Relaxed structures: Cd6ZnS4Se3

In Cd6ZnS4Se3, one S atom in 12 (site 3 of 4) was replaced by P, As or Sb. All runs used one cell of 42 atoms, in which the atoms and the lattice relaxed.

Cd6ZnS4Se3 (R3m), relaxed in r2SCAN (our DFT code):
{"group": "R3m", "cell": {"a": 4.175, "c": 72.245}, "sites": [["Cd", "3a", 0, 0, 0.1443], ["Cd", "3a", 0, 0, 0.2887], ["Cd", "3a", 0, 0, 0.4269], ["Cd", "3a", 0, 0, 0.5712], ["Cd", "3a", 0, 0, 0.7135], ["Cd", "3a", 0, 0, 0.8577], ["S", "3a", 0, 0, 0.1794], ["S", "3a", 0, 0, 0.3239], ["S", "3a", 0, 0, 0.7485], ["S", "3a", 0, 0, 0.8929], ["Se", "3a", 0, 0, 0.0328], ["Se", "3a", 0, 0, 0.4635], ["Se", "3a", 0, 0, 0.6078], ["Zn", "3a", 0, 0, 0.999]]}

Cd6ZnS4Se3 (started in R3m), relaxed in vdW-DF3-opt1 (Quantum ESPRESSO):
{"group": "Cm", "cell": {"a": 7.201, "b": 4.157, "c": 24.112, "beta": 95.72}, "sites": [["Cd", "2a", 0.0712, 0.5, 0.7135], ["Cd", "2a", 0.1443, 0, 0.4331], ["Cd", "2a", 0.2135, 0.5, 0.1405], ["Cd", "2a", 0.2886, 0, 0.8662], ["Cd", "2a", 0.3578, 0.5, 0.5731], ["Cd", "2a", 0.4269, 0, 0.2806], ["S", "2a", 0.1795, 0, 0.5382], ["S", "2a", 0.2486, 0.5, 0.2456], ["S", "2a", 0.3239, 0, 0.9718], ["S", "2a", 0.3929, 0.5, 0.6786], ["Se", "2a", 0.0328, 0, 0.0983], ["Se", "2a", 0.1077, 0.5, 0.8234], ["Se", "2a", 0.4634, 0, 0.3904], ["Zn", "2a", 0.4988, 0.5, 0.9965]]}

Cd6ZnS4Se3 (R3m), relaxed in HSE06 (our DFT code):
{"group": "R3m", "cell": {"a": 4.186, "c": 72.316}, "sites": [["Cd", "3a", 0, 0, 0.1443], ["Cd", "3a", 0, 0, 0.2885], ["Cd", "3a", 0, 0, 0.4269], ["Cd", "3a", 0, 0, 0.5711], ["Cd", "3a", 0, 0, 0.7136], ["Cd", "3a", 0, 0, 0.8576], ["S", "3a", 0, 0, 0.1794], ["S", "3a", 0, 0, 0.3237], ["S", "3a", 0, 0, 0.7487], ["S", "3a", 0, 0, 0.8928], ["Se", "3a", 0, 0, 0.0331], ["Se", "3a", 0, 0, 0.4636], ["Se", "3a", 0, 0, 0.6078], ["Zn", "3a", 0, 0, 0.999]]}

P substituting for S (site 3 of 4) in Cd6ZnS4Se3 (R3m), 1 in 12, relaxed in r2SCAN (our DFT code):
42
Lattice="-6.2518 -3.6095 0.0009 6.2509 -3.6079 -0.0005 2.0813 1.2016 24.1694" pbc="T T T"
Zn -2.085 -3.609 0.07
Zn 2.083 -3.609 0.069
Zn -0.001 0 0.061
S -4.171 -2.408 0.68
S -0.001 -2.403 0.679
S 4.169 -2.407 0.679
Cd -4.19 -2.419 3.223
Cd -0.001 -2.38 3.223
Cd 4.189 -2.419 3.222
Se -0.001 -4.789 4.26
Se -2.104 -1.215 4.261
Se 2.103 -1.214 4.26
Cd 0 -4.858 6.939
Cd -2.044 -1.18 6.941
Cd 2.044 -1.178 6.939
S -2.084 -3.61 7.754
S 2.083 -3.608 7.753
P 0 0 7.78
Cd -2.085 -3.61 10.312
Cd 2.083 -3.609 10.311
Cd -0.001 -0.001 10.275
S -4.161 -2.402 11.186
S -0.001 -2.416 11.187
S 4.158 -2.401 11.186
Cd -4.162 -2.403 13.704
Cd -0.002 -2.414 13.704
Cd 4.159 -2.402 13.704
Se -0.002 -4.819 14.748
Se -2.08 -1.201 14.748
Se 2.077 -1.2 14.748
Cd -0.002 -4.814 17.388
Cd -2.086 -1.204 17.388
Cd 2.081 -1.203 17.388
S -2.086 -3.61 18.242
S 2.081 -3.609 18.241
S -0.003 -0.002 18.244
Cd -2.085 -3.611 20.772
Cd 2.081 -3.608 20.772
Cd -0.004 -0.002 20.774
Se -4.17 -2.408 21.787
Se -0.003 -2.408 21.793
Se 4.164 -2.407 21.792

P substituting for S (site 3 of 4) in Cd6ZnS4Se3 (R3m), 1 in 12, relaxed in PBEsol (our DFT code) (doubtful: it relaxed to a cell whose proportions differ from the given one's by over 8%):
42
Lattice="-6.1986 -3.5788 0.0009 6.1977 -3.5772 -0.0004 2.0637 1.1915 23.9499" pbc="T T T"
Zn -2.068 -3.579 0.081
Zn 2.064 -3.578 0.08
Zn -0.001 -0.001 0.071
S -4.136 -2.388 0.674
S -0.002 -2.383 0.674
S 4.133 -2.387 0.674
Cd -4.156 -2.4 3.197
Cd -0.001 -2.358 3.197
Cd 4.155 -2.399 3.196
Se -0.001 -4.747 4.229
Se -2.088 -1.205 4.23
Se 2.086 -1.205 4.229
Cd 0.001 -4.814 6.886
Cd -2.028 -1.171 6.888
Cd 2.029 -1.169 6.885
S -2.066 -3.579 7.683
S 2.066 -3.577 7.682
P 0 0 7.704
Cd -2.066 -3.579 10.215
Cd 2.065 -3.578 10.215
Cd -0.001 0 10.179
S -4.127 -2.383 11.079
S -0.001 -2.393 11.08
S 4.125 -2.381 11.079
Cd -4.125 -2.382 13.572
Cd -0.001 -2.395 13.572
Cd 4.123 -2.381 13.572
Se -0.001 -4.778 14.612
Se -2.061 -1.19 14.612
Se 2.059 -1.189 14.611
Cd -0.002 -4.773 17.23
Cd -2.068 -1.194 17.23
Cd 2.063 -1.193 17.23
S -2.068 -3.58 18.071
S 2.063 -3.579 18.071
S -0.003 -0.002 18.073
Cd -2.068 -3.581 20.577
Cd 2.063 -3.578 20.577
Cd -0.005 -0.003 20.58
Se -4.135 -2.388 21.587
Se -0.004 -2.388 21.594
Se 4.128 -2.386 21.593

P substituting for S (site 3 of 4) in Cd6ZnS4Se3 (R3m), 1 in 12, relaxed in HSE06 (our DFT code) (doubtful: a missing or small moment may come from starting with too little spin, or none):
42
Lattice="-6.269 -3.6194 0.0002 6.2688 -3.6191 -0.0001 2.0892 1.2062 24.1997" pbc="T T T"
Zn -2.09 -3.62 0.061
Zn 2.089 -3.619 0.061
Zn 0 0 0.054
S -4.182 -2.414 0.69
S 0 -2.41 0.69
S 4.181 -2.414 0.69
Cd -4.199 -2.424 3.235
Cd 0 -2.39 3.235
Cd 4.199 -2.424 3.235
Se 0 -4.806 4.268
Se -2.107 -1.216 4.268
Se 2.106 -1.216 4.268
Cd 0 -4.865 6.947
Cd -2.055 -1.186 6.948
Cd 2.055 -1.186 6.947
S -2.09 -3.619 7.77
S 2.09 -3.619 7.77
P 0 0 7.797
Cd -2.09 -3.619 10.341
Cd 2.09 -3.619 10.341
Cd 0 0 10.304
S -4.171 -2.408 11.203
S 0 -2.422 11.203
S 4.171 -2.408 11.203
Cd -4.174 -2.41 13.729
Cd 0 -2.42 13.729
Cd 4.173 -2.409 13.729
Se 0 -4.831 14.76
Se -2.085 -1.204 14.76
Se 2.085 -1.204 14.759
Cd 0 -4.827 17.405
Cd -2.09 -1.207 17.405
Cd 2.089 -1.206 17.405
S -2.09 -3.62 18.255
S 2.089 -3.619 18.255
S -0.001 0 18.257
Cd -2.089 -3.62 20.789
Cd 2.089 -3.618 20.789
Cd -0.002 -0.001 20.791
Se -4.18 -2.413 21.796
Se -0.001 -2.414 21.802
Se 4.178 -2.413 21.802

As substituting for S (site 3 of 4) in Cd6ZnS4Se3 (R3m), 1 in 12, relaxed in r2SCAN (our DFT code):
42
Lattice="-6.262 -3.6154 0.0007 6.2613 -3.6141 -0.0004 2.0852 1.2039 24.2157" pbc="T T T"
Zn 0 0 0.044
Zn -2.088 -3.616 0.054
Zn 2.086 -3.615 0.054
S -4.178 -2.412 0.665
S -0.001 -2.406 0.664
S 4.177 -2.412 0.664
Cd -4.197 -2.423 3.206
Cd -0.001 -2.384 3.206
Cd 4.196 -2.423 3.206
Se -0.001 -4.795 4.239
Se -2.11 -1.218 4.241
Se 2.108 -1.218 4.239
Cd 0.001 -4.803 6.905
Cd -2.102 -1.214 6.908
Cd 2.102 -1.212 6.904
S -2.087 -3.616 7.782
S 2.086 -3.613 7.782
As 0 0 7.81
Cd -2.088 -3.616 10.353
Cd 2.086 -3.615 10.352
Cd -0.001 -0.001 10.387
S -4.156 -2.4 11.234
S -0.001 -2.433 11.235
S 4.154 -2.399 11.235
Cd -4.162 -2.403 13.759
Cd -0.001 -2.426 13.759
Cd 4.159 -2.402 13.759
Se -0.001 -4.833 14.791
Se -2.078 -1.2 14.791
Se 2.075 -1.199 14.79
Cd -0.002 -4.822 17.431
Cd -2.088 -1.206 17.431
Cd 2.084 -1.204 17.431
S -2.089 -3.616 18.279
S 2.085 -3.615 18.278
S -0.002 -0.001 18.284
Cd -2.088 -3.617 20.809
Cd 2.085 -3.614 20.809
Cd -0.004 -0.002 20.814
Se -4.176 -2.411 21.819
Se -0.003 -2.412 21.826
Se 4.171 -2.41 21.826

As substituting for S (site 3 of 4) in Cd6ZnS4Se3 (R3m), 1 in 12, relaxed in PBEsol (our DFT code) (doubtful: it relaxed to a cell whose proportions differ from the given one's by over 8%):
42
Lattice="-6.2099 -3.5853 0.0006 6.2091 -3.5839 -0.0003 2.0681 1.194 23.9933" pbc="T T T"
Zn -2.071 -3.586 0.066
Zn 2.068 -3.585 0.065
Zn -0.001 0 0.054
S -4.144 -2.393 0.659
S -0.001 -2.386 0.658
S 4.142 -2.392 0.658
Cd -4.164 -2.404 3.179
Cd -0.001 -2.362 3.179
Cd 4.163 -2.404 3.179
Se -0.001 -4.753 4.206
Se -2.094 -1.209 4.208
Se 2.092 -1.208 4.206
Cd 0.001 -4.759 6.85
Cd -2.088 -1.206 6.853
Cd 2.088 -1.204 6.85
S -2.069 -3.586 7.711
S 2.069 -3.583 7.711
As 0 0 7.735
Cd -2.07 -3.585 10.255
Cd 2.069 -3.584 10.255
Cd -0.001 0 10.292
S -4.122 -2.38 11.126
S -0.001 -2.411 11.127
S 4.121 -2.379 11.127
Cd -4.125 -2.381 13.625
Cd -0.001 -2.408 13.626
Cd 4.124 -2.381 13.626
Se -0.001 -4.794 14.652
Se -2.059 -1.189 14.652
Se 2.057 -1.188 14.652
Cd -0.002 -4.782 17.272
Cd -2.07 -1.195 17.272
Cd 2.067 -1.194 17.271
S -2.071 -3.586 18.105
S 2.068 -3.585 18.105
S -0.002 -0.001 18.111
Cd -2.07 -3.587 20.612
Cd 2.067 -3.583 20.612
Cd -0.004 -0.002 20.617
Se -4.142 -2.391 21.616
Se -0.003 -2.392 21.624
Se 4.136 -2.39 21.624

As substituting for S (site 3 of 4) in Cd6ZnS4Se3 (R3m), 1 in 12, relaxed in vdW-DF3-opt1 (Quantum ESPRESSO):
42
Lattice="-6.2361 -3.6004 0.0007 6.2352 -3.5988 -0.0003 2.0767 1.199 24.1281" pbc="T T T"
Zn -2.08 -3.601 0.065
Zn 2.077 -3.6 0.064
Zn 0 0 0.052
S -4.161 -2.403 0.656
S -0.001 -2.396 0.655
S 4.16 -2.402 0.655
Cd -4.184 -2.416 3.189
Cd -0.001 -2.368 3.189
Cd 4.184 -2.416 3.189
Se -0.001 -4.77 4.227
Se -2.105 -1.215 4.229
Se 2.103 -1.215 4.226
Cd 0.001 -4.78 6.882
Cd -2.096 -1.21 6.885
Cd 2.096 -1.208 6.881
S -2.078 -3.601 7.755
S 2.078 -3.598 7.754
As 0 0 7.781
Cd -2.079 -3.6 10.311
Cd 2.078 -3.599 10.311
Cd -0.001 -0.001 10.35
S -4.139 -2.39 11.192
S -0.001 -2.422 11.193
S 4.137 -2.389 11.192
Cd -4.142 -2.391 13.704
Cd -0.002 -2.42 13.705
Cd 4.139 -2.39 13.704
Se -0.002 -4.816 14.74
Se -2.067 -1.194 14.74
Se 2.064 -1.193 14.739
Cd -0.002 -4.802 17.37
Cd -2.079 -1.2 17.37
Cd 2.075 -1.199 17.37
S -2.08 -3.601 18.212
S 2.076 -3.6 18.212
S -0.002 -0.001 18.218
Cd -2.079 -3.602 20.731
Cd 2.076 -3.598 20.731
Cd -0.004 -0.002 20.737
Se -4.158 -2.401 21.742
Se -0.002 -2.402 21.752
Se 4.154 -2.4 21.752

As substituting for S (site 3 of 4) in Cd6ZnS4Se3 (R3m), 1 in 12, relaxed in HSE06 (our DFT code) (doubtful: a missing or small moment may come from starting with too little spin, or none):
42
Lattice="-6.28 -3.6257 0.0001 6.2798 -3.6255 -0.0001 2.093 1.2084 24.2443" pbc="T T T"
Zn -2.094 -3.626 0.048
Zn 2.093 -3.625 0.048
Zn 0 0 0.039
S -4.19 -2.419 0.676
S 0 -2.414 0.676
S 4.189 -2.419 0.676
Cd -4.206 -2.428 3.219
Cd 0 -2.395 3.219
Cd 4.206 -2.428 3.219
Se 0 -4.812 4.245
Se -2.112 -1.219 4.245
Se 2.112 -1.219 4.245
Cd 0 -4.809 6.91
Cd -2.116 -1.221 6.91
Cd 2.116 -1.221 6.91
S -2.093 -3.626 7.795
S 2.093 -3.625 7.795
As 0 0 7.829
Cd -2.093 -3.626 10.38
Cd 2.093 -3.625 10.38
Cd 0 0 10.416
S -4.167 -2.406 11.25
S 0 -2.439 11.25
S 4.167 -2.406 11.25
Cd -4.174 -2.41 13.783
Cd 0 -2.432 13.783
Cd 4.173 -2.409 13.783
Se 0 -4.846 14.801
Se -2.084 -1.203 14.801
Se 2.083 -1.203 14.801
Cd 0 -4.836 17.448
Cd -2.093 -1.208 17.448
Cd 2.092 -1.208 17.448
S -2.093 -3.626 18.291
S 2.093 -3.625 18.291
S -0.001 -0.001 18.296
Cd -2.092 -3.627 20.826
Cd 2.093 -3.624 20.826
Cd -0.002 -0.001 20.83
Se -4.186 -2.417 21.827
Se -0.001 -2.418 21.834
Se 4.185 -2.417 21.834

Sb substituting for S (site 3 of 4) in Cd6ZnS4Se3 (R3m), 1 in 12, spin-polarized, relaxed in r2SCAN (our DFT code):
42
Lattice="-6.285 -3.6287 -0.0011 6.2799 -3.6198 0.0005 2.0981 1.2114 24.3242" pbc="T T T"
Zn -2.099 -3.628 0.025
Zn 2.088 -3.623 0.026
Zn -0.002 -0.001 0.012
S -4.198 -2.423 0.629
S -0.005 -2.411 0.633
S 4.19 -2.419 0.634
Cd -4.212 -2.432 3.167
Cd -0.01 -2.393 3.173
Cd 4.202 -2.432 3.174
Se -0.009 -4.807 4.192
Se -2.13 -1.23 4.201
Se 2.113 -1.224 4.192
Cd 0.014 -4.675 6.83
Cd -2.226 -1.285 6.85
Cd 2.238 -1.271 6.831
S -2.085 -3.636 7.842
S 2.088 -3.608 7.843
Sb -0.005 -0.003 7.874
Cd -2.092 -3.625 10.436
Cd 2.094 -3.619 10.437
Cd 0.006 0.004 10.607
S 0 -2.46 11.345
S -4.145 -2.393 11.344
S 4.149 -2.39 11.346
Cd -4.157 -2.4 13.873
Cd 0.001 -2.447 13.875
Cd 4.161 -2.395 13.876
Se -0.001 -4.856 14.89
Se -2.072 -1.196 14.892
Se 2.074 -1.193 14.891
Cd 0.001 -4.834 17.532
Cd -2.089 -1.206 17.533
Cd 2.094 -1.202 17.532
S -2.094 -3.625 18.367
S 2.093 -3.621 18.367
S 0.001 0.001 18.379
Cd -2.09 -3.625 20.897
Cd 2.096 -3.618 20.898
Cd 0.002 0.001 20.908
Se -4.186 -2.417 21.896
Se 0.001 -2.417 21.907
Se 4.187 -2.411 21.908

Sb substituting for S (site 3 of 4) in Cd6ZnS4Se3 (R3m), 1 in 12, spin-polarized, relaxed in PBEsol (our DFT code) (doubtful: it relaxed to a cell whose proportions differ from the given one's by over 8%):
42
Lattice="-6.2261 -3.5946 -0.0005 6.226 -3.5945 0.0003 2.0768 1.199 24.1131" pbc="T T T"
Zn -2.076 -3.596 0.036
Zn 2.074 -3.594 0.037
Zn 0 0 0.021
S -4.157 -2.4 0.628
S -0.001 -2.389 0.628
S 4.156 -2.401 0.628
Cd -4.175 -2.411 3.145
Cd -0.001 -2.368 3.145
Cd 4.175 -2.411 3.146
Se 0 -4.759 4.167
Se -2.105 -1.215 4.168
Se 2.104 -1.215 4.167
Cd 0.001 -4.641 6.79
Cd -2.205 -1.273 6.79
Cd 2.207 -1.273 6.79
S -2.075 -3.594 7.777
S 2.076 -3.594 7.777
Sb 0.001 0 7.799
Cd -2.074 -3.594 10.345
Cd 2.077 -3.594 10.345
Cd 0.002 0.001 10.508
S -4.11 -2.373 11.24
S 0.001 -2.44 11.241
S 4.113 -2.373 11.241
Cd -4.119 -2.378 13.746
Cd 0.001 -2.431 13.747
Cd 4.122 -2.378 13.747
Se 0.001 -4.819 14.759
Se -2.051 -1.184 14.759
Se 2.054 -1.184 14.759
Cd 0.002 -4.796 17.38
Cd -2.072 -1.196 17.38
Cd 2.073 -1.195 17.38
S -2.074 -3.594 18.202
S 2.076 -3.593 18.202
S 0 0 18.215
Cd -2.072 -3.596 20.71
Cd 2.076 -3.591 20.71
Cd -0.002 -0.001 20.721
Se -4.148 -2.395 21.704
Se 0.001 -2.398 21.717
Se 4.149 -2.395 21.717
